Relaxed structures: SrCaCu2Sb2

A uniaxial stress strained SrCaCu2Sb2 along [0001]. Positive strain is tensile. The atoms and the rest of the lattice relaxed, so that the only stress is the imposed one.

SrCaCu2Sb2 (P-3m1), -2% uniaxial strain along [0001], relaxed in PBE (VASP):
{"group": "P-3m1", "cell": {"a": 4.526, "c": 8.387}, "sites": [["Ca", "1b", 0, 0, 0.5], ["Cu", "2d", "1/3", "2/3", 0.7284], ["Sb", "2d", "1/3", "2/3", 0.2615], ["Sr", "1a", 0, 0, 0]]}

SrCaCu2Sb2 (P-3m1), -1% uniaxial strain along [0001], relaxed in PBE (VASP):
{"group": "P-3m1", "cell": {"a": 4.519, "c": 8.472}, "sites": [["Ca", "1b", 0, 0, 0.5], ["Cu", "2d", "1/3", "2/3", 0.7297], ["Sb", "2d", "1/3", "2/3", 0.2613], ["Sr", "1a", 0, 0, 0]]}

SrCaCu2Sb2 (P-3m1), +1% uniaxial strain along [0001], relaxed in PBE (VASP):
{"group": "P-3m1", "cell": {"a": 4.505, "c": 8.643}, "sites": [["Ca", "1b", 0, 0, 0.5], ["Cu", "2d", "1/3", "2/3", 0.7309], ["Sb", "2d", "1/3", "2/3", 0.2611], ["Sr", "1a", 0, 0, 0]]}

SrCaCu2Sb2 (P-3m1), +2% uniaxial strain along [0001], relaxed in PBE (VASP):
{"group": "P-3m1", "cell": {"a": 4.498, "c": 8.729}, "sites": [["Ca", "1b", 0, 0, 0.5], ["Cu", "2d", "1/3", "2/3", 0.7314], ["Sb", "2d", "1/3", "2/3", 0.261], ["Sr", "1a", 0, 0, 0]]}

SrCaCu2Sb2 (P-3m1), +2% uniaxial strain along [0001], other dimensions held, relaxed in PBE (VASP):
{"group": "P-3m1", "cell": {"a": 4.512, "c": 8.729}, "sites": [["Ca", "1b", 0, 0, 0.5], ["Cu", "2d", "1/3", "2/3", 0.7314], ["Sb", "2d", "1/3", "2/3", 0.261], ["Sr", "1a", 0, 0, 0]]}
